Relaxed structures: LaVO4

Biaxial strain was applied to LaVO4 in the (100) plane. Positive strain is tensile. The atoms and the rest of the lattice relaxed, so that the only stress is the imposed one.

LaVO4 (I41/amd), relaxed in LDA (CP2K):
{"group": "I4_1/amd", "origin": 2, "cell": {"a": 7.374, "c": 6.465}, "sites": [["La", "4b", 0, 0.25, 0.375], ["O", "16h", 0, 0.072, 0.7069], ["V", "4a", 0, 0.25, 0.875]]}

LaVO4 (I41/amd), +1% biaxial strain in the (100) plane, relaxed in r2SCAN (VASP):
{"group": "Imma", "cell": {"a": 7.419, "b": 7.537, "c": 6.615}, "sites": [["La", "4e", 0, 0.25, 0.1259], ["O", "8h", 0, 0.0738, 0.7913], ["O", "8i", 0.1778, 0.25, 0.4593], ["V", "4e", 0, 0.25, 0.6264]]}

LaVO4 (I41/amd), +1% biaxial strain in the (100) plane, relaxed in PBEsol (VASP):
{"group": "Imma", "cell": {"a": 7.385, "b": 7.503, "c": 6.558}, "sites": [["La", "4e", 0, 0.25, 0.1259], ["O", "8h", 0, 0.0734, 0.7931], ["O", "8i", 0.1782, 0.25, 0.4577], ["V", "4e", 0, 0.25, 0.6266]]}

LaVO4 (I41/amd), +1% biaxial strain in the (100) plane, relaxed in LDA (CP2K):
{"group": "Imma", "cell": {"a": 7.334, "b": 7.448, "c": 6.529}, "sites": [["La", "4e", 0, 0.25, 0.1261], ["O", "8h", 0, 0.0732, 0.7931], ["O", "8i", 0.1781, 0.25, 0.458], ["V", "4e", 0, 0.25, 0.6268]]}

LaVO4 (I41/amd), +2% biaxial strain in the (100) plane, relaxed in r2SCAN (VASP):
{"group": "Imma", "cell": {"a": 7.376, "b": 7.611, "c": 6.68}, "sites": [["La", "4e", 0, 0.25, 0.1264], ["O", "8h", 0, 0.075, 0.7906], ["O", "8i", 0.1783, 0.25, 0.4602], ["V", "4e", 0, 0.25, 0.6276]]}

LaVO4 (I41/amd), +2% biaxial strain in the (100) plane, relaxed in PBEsol (VASP):
{"group": "Imma", "cell": {"a": 7.343, "b": 7.577, "c": 6.623}, "sites": [["La", "4e", 0, 0.25, 0.1266], ["O", "8h", 0, 0.0746, 0.7925], ["O", "8i", 0.1786, 0.25, 0.4586], ["V", "4e", 0, 0.25, 0.6278]]}

LaVO4 (I41/amd), +2% biaxial strain in the (100) plane, relaxed in LDA (CP2K):
{"group": "Imma", "cell": {"a": 7.293, "b": 7.522, "c": 6.594}, "sites": [["La", "4e", 0, 0.25, 0.127], ["O", "8h", 0, 0.0744, 0.7927], ["O", "8i", 0.1785, 0.25, 0.4591], ["V", "4e", 0, 0.25, 0.6282]]}

LaVO4 (I41/amd), +3% biaxial strain in the (100) plane, relaxed in r2SCAN (VASP):
{"group": "Imma", "cell": {"a": 7.334, "b": 7.686, "c": 6.746}, "sites": [["La", "4e", 0, 0.25, 0.1269], ["O", "8h", 0, 0.0763, 0.7897], ["O", "8i", 0.1789, 0.25, 0.4609], ["V", "4e", 0, 0.25, 0.6285]]}

LaVO4 (I41/amd), +3% biaxial strain in the (100) plane, relaxed in PBEsol (VASP):
{"group": "Imma", "cell": {"a": 7.302, "b": 7.651, "c": 6.688}, "sites": [["La", "4e", 0, 0.25, 0.1271], ["O", "8h", 0, 0.076, 0.7916], ["O", "8i", 0.1791, 0.25, 0.4594], ["V", "4e", 0, 0.25, 0.6288]]}

LaVO4 (I41/amd), +3% biaxial strain in the (100) plane, relaxed in LDA (CP2K):
{"group": "Imma", "cell": {"a": 7.253, "b": 7.595, "c": 6.658}, "sites": [["La", "4e", 0, 0.25, 0.1277], ["O", "8h", 0, 0.0756, 0.7921], ["O", "8i", 0.1789, 0.25, 0.46], ["V", "4e", 0, 0.25, 0.6294]]}

LaVO4 (I41/amd), +3% biaxial strain in the (100) plane, other dimensions held, relaxed in r2SCAN (VASP):
{"group": "Imma", "cell": {"a": 7.462, "b": 7.686, "c": 6.746}, "sites": [["La", "4e", 0, 0.25, 0.1256], ["O", "8h", 0, 0.0767, 0.7896], ["O", "8i", 0.177, 0.25, 0.4603], ["V", "4e", 0, 0.25, 0.6268]]}

LaVO4 (I41/amd), +3% biaxial strain in the (100) plane, other dimensions held, relaxed in PBEsol (VASP):
{"group": "Imma", "cell": {"a": 7.428, "b": 7.651, "c": 6.688}, "sites": [["La", "4e", 0, 0.25, 0.1257], ["O", "8h", 0, 0.0763, 0.7914], ["O", "8i", 0.1773, 0.25, 0.4587], ["V", "4e", 0, 0.25, 0.6269]]}

LaVO4 (I41/amd), +3% biaxial strain in the (100) plane, other dimensions held, relaxed in LDA (CP2K):
{"group": "Imma", "cell": {"a": 7.374, "b": 7.595, "c": 6.658}, "sites": [["La", "4e", 0, 0.25, 0.1262], ["O", "8h", 0, 0.076, 0.7917], ["O", "8i", 0.1772, 0.25, 0.4591], ["V", "4e", 0, 0.25, 0.6274]]}
